Relaxed structures: PbSnSe2

In PbSnSe2, a fraction x of the Se atoms was replaced by S. Every composition used one cell of 12 atoms with 6 of these sites, and the atoms and the lattice relaxed.

PbSnSe2 (Cm), relaxed in r2SCAN+rVV10 (our DFT code):
{"group": "Cm", "cell": {"a": 7.228, "b": 4.175, "c": 8.013, "beta": 107.46}, "sites": [["Pb", "2a", 0.4992, 0.5, 0.998], ["Se", "2a", 0.0941, 0.5, 0.7826], ["Se", "2a", 0.271, 0.5, 0.3125], ["Sn", "2a", 0.1707, 0, 0.5118]]}

PbSnSe2 (Cm), relaxed in rVV10 (our DFT code):
{"group": "Cm", "cell": {"a": 7.381, "b": 4.259, "c": 8.103, "beta": 107.74}, "sites": [["Pb", "2a", 0.4994, 0.5, 0.9986], ["Se", "2a", 0.2307, 0, 0.6915], ["Se", "2a", 0.406, 0, 0.2172], ["Sn", "2a", 0.3289, 0.5, 0.4877]]}

PbSnSe2 (Cm), relaxed in BEEF-vdW (VASP):
{"group": "Cm", "cell": {"a": 7.413, "b": 4.279, "c": 8.321, "beta": 107.3}, "sites": [["Pb", "2a", 0.4978, 0.5, 0.9934], ["Se", "2a", 0.0964, 0.5, 0.7895], ["Se", "2a", 0.2719, 0.5, 0.3159], ["Sn", "2a", 0.1688, 0, 0.5063]]}

PbSnSe2 (Cm), relaxed in LDA (SIESTA):
{"group": "Cm", "cell": {"a": 7.211, "b": 4.162, "c": 7.794, "beta": 107.96}, "sites": [["Pb", "2a", 0.0035, 0, 0.0102], ["Se", "2a", 0.0915, 0.5, 0.7749], ["Se", "2a", 0.2667, 0.5, 0.3004], ["Sn", "2a", 0.1733, 0, 0.5195]]}

Pb3Sn3Se4S2 (P1), relaxed in rVV10 (our DFT code):
12
Lattice="-6.3178 3.6454 -0.008 6.3212 3.6514 0.0046 -2.1146 -1.2136 -7.6523" pbc="T T T"
Pb -2.108 -1.145 -7.645
Pb -0.071 2.402 -7.643
S -2.117 1.221 -6.013
Se -4.218 4.862 -5.995
Se -0.011 4.868 -5.994
Sn -6.274 3.608 -3.911
Sn -2.173 3.606 -3.917
Sn 2.139 3.733 -3.913
S -4.229 2.44 -2.447
Se 0.019 2.445 -2.361
Se -2.111 6.064 -2.335
Pb -2.05 3.609 -0.005

Pb3Sn3Se4S2 (P1), relaxed in LDA (SIESTA):
12
Lattice="-6.1662 3.5559 -0.0089 6.1735 3.5686 0.0069 -2.0675 -1.1874 -7.3394" pbc="T T T"
S -2.062 1.189 -5.689
Se 2.049 1.194 -5.696
Se -0.014 4.746 -5.68
Sn -6.144 3.532 -3.811
Sn -2.128 3.497 -3.81
Sn 2.111 3.655 -3.808
S -4.137 2.38 -2.269
Se 0.021 2.39 -2.218
Se -2.055 5.915 -2.185
Pb 0.021 0.059 -0.064
Pb -2.013 3.514 -0.064
Pb 2.002 3.549 -0.06

Pb3Sn3Se2S4 (P1), relaxed in rVV10 (our DFT code):
12
Lattice="-6.2405 3.6011 -0.0062 6.2439 3.6069 0.0039 -2.0874 -1.1999 -7.5712" pbc="T T T"
Pb -2.149 -1.152 -7.553
Pb -0.018 2.33 -7.559
Pb -4.095 2.428 -7.567
S -4.164 4.8 -5.954
S -2.09 1.207 -5.926
Se -0.011 4.808 -5.944
Sn 0.073 0.05 -3.863
Sn -2.102 3.518 -3.87
Sn 2.039 3.642 -3.858
S -4.177 2.392 -2.386
S 0 2.419 -2.389
Se -2.064 6.002 -2.314

Pb3Sn3Se2S4 (P1), relaxed in BEEF-vdW (VASP):
12
Lattice="-6.2643 3.6157 -0.0049 6.2649 3.6168 0.0014 -2.0919 -1.202 -7.8089" pbc="T T T"
Pb -0.01 2.337 -7.736
Pb -4.111 2.447 -7.743
Pb 4.106 2.455 -7.726
S -2.094 1.215 -6.187
S -4.179 4.82 -6.203
Se -0.008 4.824 -6.168
Sn -2.096 3.538 -3.942
Sn -6.197 3.654 -3.939
Sn 2.035 3.659 -3.932
S -4.194 2.403 -2.522
S 0.001 2.432 -2.523
Se -2.071 6.021 -2.432

Pb3Sn3Se2S4 (P1), relaxed in LDA (SIESTA):
12
Lattice="-6.0892 3.5104 -0.0072 6.0963 3.5227 0.0065 -2.0405 -1.1736 -7.2423" pbc="T T T"
S -2.04 1.168 -5.581
S -4.056 4.683 -5.624
Se -0.015 4.692 -5.625
Sn 0.073 0.068 -3.76
Sn -2.077 3.426 -3.76
Sn 2.007 3.543 -3.754
S -4.082 2.328 -2.206
S -0.001 2.363 -2.217
Se -2.009 5.854 -2.164
Pb -0.042 0.055 -0.063
Pb -1.96 3.522 -0.063
Pb 2.011 3.454 -0.061

Pb3Sn3SeS5 (Cm), relaxed in r2SCAN+rVV10 (our DFT code):
{"group": "Cm", "cell": {"a": 7.018, "b": 12.156, "c": 7.842, "beta": 107.35}, "sites": [["Pb", "2a", 0.168, 0.5, 0.0086], ["Pb", "4b", 0.17, 0.1675, 0.007], ["S", "2a", 0.0711, 0, 0.2125], ["S", "4b", 0.072, 0.3331, 0.2156], ["S", "4b", 0.3936, 0.1668, 0.6807], ["Se", "2a", 0.3974, 0.5, 0.6936], ["Sn", "2a", 0.4872, 0, 0.4882], ["Sn", "4b", 0.5, 0.3289, 0.4877]]}

Pb3Sn3SeS5 (Cm), relaxed in rVV10 (our DFT code):
{"group": "Cm", "cell": {"a": 7.162, "b": 12.404, "c": 7.879, "beta": 107.63}, "sites": [["Pb", "2a", 0.1667, 0.5, 0.9952], ["Pb", "4b", 0.1645, 0.1676, 0.9971], ["S", "2a", 0.2615, 0, 0.7858], ["S", "4b", 0.2611, 0.3333, 0.7839], ["S", "4b", 0.4382, 0.3333, 0.3142], ["Se", "2a", 0.4345, 0, 0.3027], ["Sn", "2a", 0.3477, 0.5, 0.5132], ["Sn", "4b", 0.3334, 0.1713, 0.5137]]}

Pb3Sn3SeS5 (Cm), relaxed in LDA (SIESTA):
{"group": "Cm", "cell": {"a": 6.986, "b": 12.097, "c": 7.551, "beta": 107.98}, "sites": [["Pb", "2a", 0.16, 0.5, 0.9933], ["Pb", "4b", 0.1664, 0.1688, 0.9926], ["S", "2a", 0.0738, 0, 0.2235], ["S", "4b", 0.0767, 0.3337, 0.2281], ["S", "4b", 0.3989, 0.1669, 0.696], ["Se", "2a", 0.4011, 0.5, 0.7045], ["Sn", "2a", 0.482, 0, 0.4769], ["Sn", "4b", 0.497, 0.3293, 0.4767]]}

PbSnS2 (Cm), relaxed in r2SCAN+rVV10 (our DFT code):
{"group": "Cm", "cell": {"a": 6.973, "b": 4.025, "c": 7.808, "beta": 107.33}, "sites": [["Pb", "2a", 0.0018, 0, 0.0054], ["S", "2a", 0.228, 0, 0.6839], ["S", "2a", 0.4049, 0, 0.2144], ["Sn", "2a", 0.3303, 0.5, 0.4913]]}

PbSnS2 (Cm), relaxed in rVV10 (our DFT code):
{"group": "Cm", "cell": {"a": 7.115, "b": 4.108, "c": 7.839, "beta": 107.63}, "sites": [["Pb", "2a", 0.4996, 0.5, 0.9988], ["S", "2a", 0.0948, 0.5, 0.7846], ["S", "2a", 0.2704, 0.5, 0.3114], ["Sn", "2a", 0.1702, 0, 0.5102]]}

PbSnS2 (Cm), relaxed in BEEF-vdW (VASP):
{"group": "Cm", "cell": {"a": 7.137, "b": 4.121, "c": 8.062, "beta": 107.17}, "sites": [["Pb", "2a", 0.0031, 0, 0.0093], ["S", "2a", 0.2272, 0, 0.6814], ["S", "2a", 0.4026, 0, 0.2077], ["Sn", "2a", 0.3321, 0.5, 0.4965]]}

PbSnS2 (Cm), relaxed in LDA (SIESTA):
{"group": "Cm", "cell": {"a": 6.938, "b": 4.006, "c": 7.502, "beta": 107.97}, "sites": [["Pb", "2a", 0.0035, 0, 0.0103], ["S", "2a", 0.0909, 0.5, 0.7731], ["S", "2a", 0.267, 0.5, 0.3015], ["Sn", "2a", 0.1735, 0, 0.5202]]}
